Trigonal Pt3Te5Se from first principles

This crystal was built from PtSe2 (P-3m1) by replacing 83.3% of the Se by Te in an ordered pattern.

PBE+D3(BJ): plane-wave DFT (VASP), gave the structure

Computing times, on virtual CPUs of a shared server
Method | k-points | One run
PBE+D3(BJ) (VASP) | 6×6×6 | 3.3 min on 1 CPU
One run is the wall time to compute the 9-atom cell from scratch, at fixed geometry with those k-points, plus any analysis of its bands, orbitals and charges, which differs between methods.

The density of states is a broadened average over interpolated bands, and can be 20% or more from the value at the Fermi level itself. The orbitals' densities at the program's own Fermi level add up to more than the PBE+D3(BJ) density of states. Two such values in three are over 10% too low, and some by half.

data_Pt3Te5Se
_symmetry_space_group_name_H-M 'R3'
_symmetry_Int_Tables_number 146
_cell_length_a 6.938
_cell_length_b 6.938
_cell_length_c 15.178
_cell_angle_alpha 90
_cell_angle_beta 90
_cell_angle_gamma 120
loop_
_atom_site_label
_atom_site_fract_x
_atom_site_fract_y
_atom_site_fract_z
Te1 0 0 0.0912
Se1 0 0 0.4169
Te2 0 0 0.7565
Te3 0.0024 0.6631 0.2441
Pt1 0.0065 0.3383 0.001

Method | Formation energy (eV/atom) | Volume per atom (Å³) | Density of states within 0.4 eV of E_F (states/eV per atom)
PBE+D3(BJ) | −0.385 | 23.43 | 0.37

It has no band gap in PBE+D3(BJ), and the states at the Fermi level are mainly Pt d and Te p.

Its PBE+D3(BJ) energy of mixing from PtSe2 and PtTe2 in the P-3m1 structure is +9 meV/atom.